Mg3In2O6 (R3m)

The starting structure is that of Zn3In2O6 (R3m), with Zn replaced by Mg.

How was it computed?
Structure relaxed by r2SCAN in our DFT code. Also run on that structure: G0W0@HSE06 (VASP). Relaxed separately: PBEsol (our DFT code).

Computing times, on virtual CPUs of a shared AMD EPYC server
Method | k-points | One run
r2SCAN (our DFT code) | 8×8×8 | 2 min on 1 CPU
r2SCAN (VASP) | 8×8×8 | not given
PBEsol (our DFT code) | 8×8×8 | 72 s on 1 CPU
r2SCAN+D3(BJ)-ATM (our DFT code) | 8×8×8 | 64 s on 1 CPU
CAM-B3LYP (VASP) | 4×4×4 | not given
HSE06 (VASP) | 4×4×4 | not given
G0W0@HSE06 (VASP) | 3×3×3 | not given
evGW0@r2SCAN (VASP) | 3×3×3 | not given
One run is the wall time to compute the 11-atom cell from scratch, at fixed geometry with those k-points, plus any analysis of its bands, orbitals and charges, which differs between methods.

The G0W0@HSE06 gap is rough, as its basis and k-mesh aren't fully converged.

Where are the atoms?
The crystal is trigonal, R3m (No. 160, hexagonal axes), with a = 3.428 Å, c = 41.323 Å. Its sites are O 3a (0, 0, 0.0855), 3a (0, 0, 0.9151), 3a (0, 0, 0.8072), 3a (0, 0, 0.1902), 3a (0, 0, 0.6915), 3a (0, 0, 0.3082); Mg 3a (0, 0, 0.7382), 3a (0, 0, 0.2604), 3a (0, 0, 0.8676); In 3a (0, 0, 0.9989), 3a (0, 0, 0.1374).

What is known of its stability?
At 0 K, PBEsol finds it unstable, with imaginary vibration at the zone centre (down to 105i cm⁻¹).

What does the calculation predict?
Property | r2SCAN | G0W0@HSE06 | PBEsol
Band gap (eV) | 1.96 | 3.45 | 1.42
Formation energy (eV/atom) | −2.333 | n/a | −2.136
Volume per atom (Å³) | 12.74 | n/a | 12.78
Mean static permittivity | n/a | n/a | 11.5
Bulk modulus (GPa) | n/a | n/a | 129

In r2SCAN the gap is indirect; the valence edge is mainly O p; the conduction edge is mainly In s and O s. The self-consistent evGW0@r2SCAN in the program VASP gives a band gap of 3.15 eV. CAM-B3LYP typically makes a semiconductor's gap 2.5 eV too wide. The hybrid CAM-B3LYP in the program VASP disagrees on the band gap, giving 6.79 eV.